Relaxed structures: AgCd2InS4

In AgCd2InS4, one S atom in 16 (next to 1 Ag, 1 Cd and 2 In) was replaced by Br or Bi. All runs used one cell of 32 atoms, in which the atoms and the lattice relaxed.

Br substituting for S (next to 1 Ag, 1 Cd and 2 In) in AgCd2InS4 (Cm), 1 in 16, relaxed in r2SCAN:
32
Lattice="0 -8.4584 0 -3.2638 4.2292 6.3979 -11.8472 -4.2292 -6.5091" pbc="T T T"
S -11.648 -10.573 -5.098
S -11.553 -6.344 -5.06
Cd -9.462 -10.573 -3.831
Cd -9.382 -6.344 -3.773
In -13.344 -6.344 -3.394
In -13.344 -10.573 -3.328
S -13.349 -8.441 -1.952
S -13.349 -4.247 -1.952
Br -5.726 -6.344 -1.859
S -5.783 -2.115 -1.893
S -9.871 -2.115 -1.353
S -9.797 -6.344 -1.294
Cd -11.065 -8.448 -0.733
Cd -11.065 -4.239 -0.733
Cd -3.52 -2.115 -0.598
Cd -3.107 -6.344 -0.414
Ag -7.705 -2.115 -0.092
Ag -0.032 -4.199 0.063
Ag -0.032 -0.03 0.063
Ag -7.845 -6.344 0.279
S -7.249 -4.166 1.345
S -7.249 -0.063 1.345
S -11.358 -4.243 1.857
S -11.358 0.014 1.857
S -3.772 -6.344 2.036
S -3.768 -2.115 1.973
Cd -5.102 -4.21 2.69
Cd -5.102 -0.02 2.69
In -9.087 -4.379 2.946
In -9.087 0.15 2.946
S -5.509 -4.274 5.162
S -5.509 0.045 5.162

Br substituting for S (next to 1 Ag, 1 Cd and 2 In) in AgCd2InS4 (Cm), 1 in 16, relaxed in PBEsol:
32
Lattice="0 -8.3656 0 -3.2443 4.1828 6.3174 -11.7617 -4.1828 -6.4197" pbc="T T T"
Ag -11.787 -8.341 -6.349
Ag -11.787 -4.207 -6.349
S -11.554 -10.457 -5.049
S -11.465 -6.274 -5.015
Cd -9.398 -10.457 -3.77
Cd -9.322 -6.274 -3.712
In -13.25 -10.457 -3.284
In -13.251 -6.274 -3.345
S -13.273 -8.349 -1.883
S -13.273 -4.199 -1.883
Br -5.704 -6.274 -1.812
S -5.75 -2.091 -1.837
S -9.779 -2.091 -1.309
S -2.202 -8.408 -1.201
S -9.707 -6.274 -1.249
S -2.202 -4.14 -1.201
Cd -10.992 -8.355 -0.728
Cd -10.992 -4.193 -0.728
Cd -3.491 -2.091 -0.602
Cd -3.131 -6.274 -0.428
Ag -7.628 -2.091 -0.101
Ag -7.769 -6.274 0.289
S -7.187 -4.114 1.298
S -7.187 -0.069 1.298
S -11.298 -4.195 1.834
S -11.298 0.013 1.834
S -3.756 -2.091 1.942
S -3.764 -6.274 2.007
Cd -5.072 -4.162 2.662
Cd -5.072 -0.021 2.662
In -9.025 -4.338 2.891
In -9.025 0.155 2.891

Br substituting for S (next to 1 Ag, 1 Cd and 2 In) in AgCd2InS4 (Cm), 1 in 16, relaxed in HSE06:
32
Lattice="0 -8.4389 0 -3.2923 4.2194 6.4331 -11.908 -4.2194 -6.523" pbc="T T T"
S -11.714 -10.549 -5.075
S -11.631 -6.329 -5.039
Cd -9.52 -10.549 -3.82
Cd -9.446 -6.329 -3.771
In -13.431 -6.329 -3.393
In -13.425 -10.549 -3.332
S -13.411 -8.425 -1.948
Br -5.751 -6.329 -1.875
S -13.411 -4.234 -1.948
S -5.8 -2.11 -1.902
S -9.869 -6.329 -1.293
S -9.921 -2.11 -1.34
Cd -11.127 -8.434 -0.715
Cd -11.127 -4.224 -0.715
Cd -3.528 -2.11 -0.593
Cd -3.124 -6.329 -0.399
Ag -7.73 -2.11 -0.084
Ag -0.026 -4.19 0.052
Ag -0.026 -0.03 0.052
Ag -7.87 -6.329 0.233
S -7.305 -4.168 1.385
S -7.305 -0.051 1.385
S -11.426 -4.234 1.886
S -11.426 0.014 1.886
S -3.791 -2.11 1.989
S -3.79 -6.329 2.054
Cd -5.144 -4.199 2.714
Cd -5.144 -0.02 2.714
In -9.156 -4.376 2.958
In -9.156 0.156 2.958
S -5.55 -4.259 5.188
S -5.55 0.039 5.188

Bi substituting for S (next to 1 Ag, 1 Cd and 2 In) in AgCd2InS4 (Cm), 1 in 16, relaxed in r2SCAN:
32
Lattice="0 -8.3844 0 -3.254 4.1922 6.4116 -11.8978 -4.1922 -6.5676" pbc="T T T"
Ag -11.894 -8.359 -6.524
Ag -11.894 -4.218 -6.524
S -11.673 -10.481 -5.129
S -11.595 -6.288 -5.111
Cd -9.482 -10.481 -3.868
Cd -9.38 -6.288 -3.878
In -13.424 -6.288 -3.509
In -13.396 -10.481 -3.404
S -13.362 -8.358 -2.019
S -13.362 -4.219 -2.019
S -5.785 -2.096 -2.009
Bi -5.828 -6.288 -1.466
S -9.863 -6.288 -1.405
S -9.815 -2.096 -1.383
Cd -11.071 -8.401 -0.79
Cd -11.071 -4.175 -0.79
Cd -3.556 -2.096 -0.691
Cd -3.127 -6.288 -0.448
Ag -7.573 -2.096 -0.134
Ag -8.03 -6.288 0.275
S -7.323 -4.152 1.364
S -7.323 -0.04 1.364
S -11.383 -4.226 1.771
S -11.383 0.034 1.771
S -3.785 -2.096 1.93
S -3.735 -6.288 2.058
Cd -5.149 -4.188 2.674
Cd -5.149 -0.004 2.674
In -9.17 -4.171 3.024
In -9.17 -0.022 3.024
S -5.435 -4.254 5.163
S -5.435 0.062 5.163

Bi substituting for S (next to 1 Ag, 1 Cd and 2 In) in AgCd2InS4 (Cm), 1 in 16, relaxed in PBEsol:
32
Lattice="0 -8.3166 0 -3.2275 4.1583 6.3197 -11.8115 -4.1583 -6.4787" pbc="T T T"
Ag -11.804 -8.292 -6.424
Ag -11.804 -4.183 -6.424
S -11.586 -10.396 -5.092
S -11.502 -6.237 -5.066
Cd -9.421 -10.396 -3.821
Cd -9.315 -6.237 -3.815
In -13.329 -6.237 -3.462
In -13.3 -10.396 -3.357
S -13.278 -8.29 -1.961
S -13.278 -4.185 -1.961
S -5.746 -2.079 -1.96
S -9.771 -6.237 -1.357
Bi -5.785 -6.237 -1.421
S -9.721 -2.079 -1.351
Cd -10.993 -8.336 -0.795
Cd -10.993 -4.139 -0.795
Cd -3.526 -2.079 -0.693
Cd -3.096 -6.237 -0.458
Ag -7.508 -2.079 -0.148
Ag -7.965 -6.237 0.305
S -7.26 -4.106 1.304
S -7.26 -0.052 1.304
S -11.319 -4.19 1.738
S -11.319 0.031 1.738
S -3.772 -2.079 1.891
S -3.721 -6.237 2.018
Cd -5.111 -4.155 2.625
Cd -5.111 -0.003 2.625
In -9.107 -4.136 2.968
In -9.107 -0.022 2.968
S -5.368 -4.224 5.099
S -5.368 0.066 5.099
